Relaxed structures: ScRhPt2

In ScRhPt2, one Sc atom in 8 was replaced by Hf or Ta. All runs used one cell of 32 atoms, in which the atoms and the lattice relaxed.

ScRhPt2 (P4/mmm), relaxed in SOGGA (VASP):
{"group": "P4/mmm", "cell": {"a": 3.885, "c": 3.959}, "sites": [["Pt", "2e", 0, 0.5, 0.5], ["Rh", "1c", 0.5, 0.5, 0], ["Sc", "1a", 0, 0, 0]]}

Hf substituting for Sc in ScRhPt2 (P4/mmm), 1 in 8, relaxed in r2SCAN (our DFT code):
{"group": "I4/mmm", "cell": {"a": 11.104, "c": 8.006}, "sites": [["Hf", "2a", 0, 0, 0], ["Pt", "16k", 0.1249, 0.3751, 0.25], ["Pt", "16m", 0.1251, 0.1251, 0.2502], ["Rh", "8i", 0, 0.2493, 0], ["Rh", "8j", 0, 0.2502, 0.5], ["Sc", "2b", 0, 0, 0.5], ["Sc", "4c", 0, 0.5, 0], ["Sc", "8h", 0.2497, 0.2497, 0]]}

Hf substituting for Sc in ScRhPt2 (P4/mmm), 1 in 8, relaxed in PBEsol (VASP):
{"group": "I4/mmm", "cell": {"a": 11.033, "c": 7.949}, "sites": [["Hf", "2a", 0, 0, 0], ["Pt", "16k", 0.1249, 0.3751, 0.25], ["Pt", "16m", 0.125, 0.125, 0.25], ["Rh", "8i", 0, 0.2493, 0], ["Rh", "8j", 0, 0.2501, 0.5], ["Sc", "2b", 0, 0, 0.5], ["Sc", "4c", 0, 0.5, 0], ["Sc", "8h", 0.2498, 0.2498, 0]]}

Hf substituting for Sc in ScRhPt2 (P4/mmm), 1 in 8, relaxed in SOGGA (VASP):
{"group": "I4/mmm", "cell": {"a": 10.992, "c": 7.925}, "sites": [["Hf", "2a", 0, 0, 0], ["Pt", "16k", 0.1249, 0.3751, 0.25], ["Pt", "16m", 0.125, 0.125, 0.25], ["Rh", "8i", 0, 0.2494, 0], ["Rh", "8j", 0, 0.2501, 0.5], ["Sc", "2b", 0, 0, 0.5], ["Sc", "4c", 0, 0.5, 0], ["Sc", "8h", 0.2498, 0.2498, 0]]}

Hf substituting for Sc in ScRhPt2 (P4/mmm), 1 in 8, relaxed in HSE06 (our DFT code):
{"group": "I4/mmm", "cell": {"a": 11.06, "c": 8.003}, "sites": [["Hf", "2a", 0, 0, 0], ["Pt", "16k", 0.1248, 0.3752, 0.25], ["Pt", "16m", 0.1251, 0.1251, 0.2502], ["Rh", "8i", 0, 0.2492, 0], ["Rh", "8j", 0, 0.2501, 0.5], ["Sc", "2b", 0, 0, 0.5], ["Sc", "4c", 0, 0.5, 0], ["Sc", "8h", 0.2498, 0.2498, 0]]}

Ta substituting for Sc in ScRhPt2 (P4/mmm), 1 in 8, relaxed in r2SCAN (our DFT code):
{"group": "I4/mmm", "cell": {"a": 11.083, "c": 7.995}, "sites": [["Pt", "16k", 0.1251, 0.3749, 0.25], ["Pt", "16m", 0.1241, 0.1241, 0.2476], ["Rh", "8i", 0, 0.2459, 0], ["Rh", "8j", 0, 0.2495, 0.5], ["Sc", "2b", 0, 0, 0.5], ["Sc", "4c", 0, 0.5, 0], ["Sc", "8h", 0.2496, 0.2496, 0.5], ["Ta", "2a", 0, 0, 0]]}

Ta substituting for Sc in ScRhPt2 (P4/mmm), 1 in 8, relaxed in PBEsol (VASP):
{"group": "I4/mmm", "cell": {"a": 11.017, "c": 7.94}, "sites": [["Pt", "16k", 0.1251, 0.3749, 0.25], ["Pt", "16m", 0.1241, 0.1241, 0.2478], ["Rh", "8i", 0, 0.2466, 0], ["Rh", "8j", 0, 0.2495, 0.5], ["Sc", "2b", 0, 0, 0.5], ["Sc", "4c", 0, 0.5, 0], ["Sc", "8h", 0.2497, 0.2497, 0.5], ["Ta", "2a", 0, 0, 0]]}

Ta substituting for Sc in ScRhPt2 (P4/mmm), 1 in 8, relaxed in SOGGA (VASP):
{"group": "I4/mmm", "cell": {"a": 10.976, "c": 7.916}, "sites": [["Pt", "16k", 0.1251, 0.3749, 0.25], ["Pt", "16m", 0.1242, 0.1242, 0.2478], ["Rh", "8i", 0, 0.2468, 0], ["Rh", "8j", 0, 0.2496, 0.5], ["Sc", "2b", 0, 0, 0.5], ["Sc", "4c", 0, 0.5, 0], ["Sc", "8h", 0.2497, 0.2497, 0.5], ["Ta", "2a", 0, 0, 0]]}

Ta substituting for Sc in ScRhPt2 (P4/mmm), 1 in 8, relaxed in HSE06 (our DFT code):
{"group": "I4/mmm", "cell": {"a": 11.04, "c": 7.988}, "sites": [["Pt", "16k", 0.125, 0.375, 0.25], ["Pt", "16m", 0.1241, 0.1241, 0.2474], ["Rh", "8i", 0, 0.2455, 0], ["Rh", "8j", 0, 0.2494, 0.5], ["Sc", "2b", 0, 0, 0.5], ["Sc", "4c", 0, 0.5, 0], ["Sc", "8h", 0.2495, 0.2495, 0.5], ["Ta", "2a", 0, 0, 0]]}
